Relaxed structures: TaIrTe4

In a sheet of TaIrTe4, every Ir atom was replaced by Mo or Rh. Each began in the structure of TaIrTe4, and the atoms and the in-plane lattice relaxed within its symmetry.

A sheet of TaIrTe4, relaxed in PBE (GPAW):
12
Lattice="3.8013 0 0 0 12.5504 0 0 0 17.0214" pbc="T T F"
Te 1.901 8.47 6.475
Te 1.901 2.416 6.627
Te 0 11.712 7.013
Te 0 5.446 7.153
Ta 0 9.152 8.385
Ir 0 3.071 8.459
Ir 1.901 6.71 8.53
Ta 1.901 0.629 8.604
Te 1.901 4.336 9.836
Te 1.901 10.62 9.976
Te 0 7.365 10.362
Te 0 1.311 10.514

A sheet of TaIrTe4, relaxed in PBEsol (CP2K):
12
Lattice="3.7788 0 0 0 12.4242 0 0 0 17.0214" pbc="T T F"
Te 1.889 8.403 6.459
Te 1.889 2.391 6.588
Te 0 11.595 7.005
Te 0 5.4 7.143
Ir 0 3.008 8.445
Ta 0 9.048 8.39
Ir 1.889 6.675 8.544
Ta 1.889 0.634 8.599
Te 1.889 4.283 9.846
Te 1.889 10.512 9.984
Te 0 7.292 10.401
Te 0 1.28 10.53

A sheet of TaMoTe4, relaxed in PBE (GPAW):
12
Lattice="3.3619 0 0 0 13.0622 0 0 0 17.065" pbc="T T F"
Te 1.681 2.348 6.433
Te 1.681 8.73 6.365
Te 0 12.081 6.94
Te 0 5.513 7.021
Ta 0 9.531 8.444
Mo 0 3.037 8.466
Ta 1.681 0.65 8.622
Mo 1.681 7.143 8.599
Te 1.681 4.667 10.044
Te 1.681 11.161 10.125
Te 0 7.832 10.632
Te 0 1.45 10.7

A sheet of TaMoTe4, relaxed in PBEsol (CP2K):
12
Lattice="3.3673 0 0 0 12.94 0 0 0 17.065" pbc="T T F"
Te 1.684 2.326 6.406
Te 1.684 8.669 6.354
Te 0 11.968 6.945
Te 0 5.473 7.015
Ta 0 9.43 8.447
Mo 0 2.992 8.46
Ta 1.684 0.655 8.618
Mo 1.684 7.093 8.605
Te 1.684 4.612 10.05
Te 1.684 11.057 10.12
Te 0 1.416 10.711
Te 0 7.759 10.659

A sheet of TaRhTe4, relaxed in PBEsol (CP2K):
12
Lattice="3.7554 0 0 0 12.5026 0 0 0 17.0236" pbc="T T F"
Te 1.878 8.443 6.491
Te 1.878 2.396 6.612
Te 0 11.663 7.015
Te 0 5.419 7.174
Ta 0 9.125 8.417
Rh 0 3.041 8.465
Ta 1.878 0.619 8.607
Rh 1.878 6.703 8.559
Te 1.878 4.325 9.849
Te 1.878 10.584 10.009
Te 0 7.348 10.412
Te 0 1.301 10.532
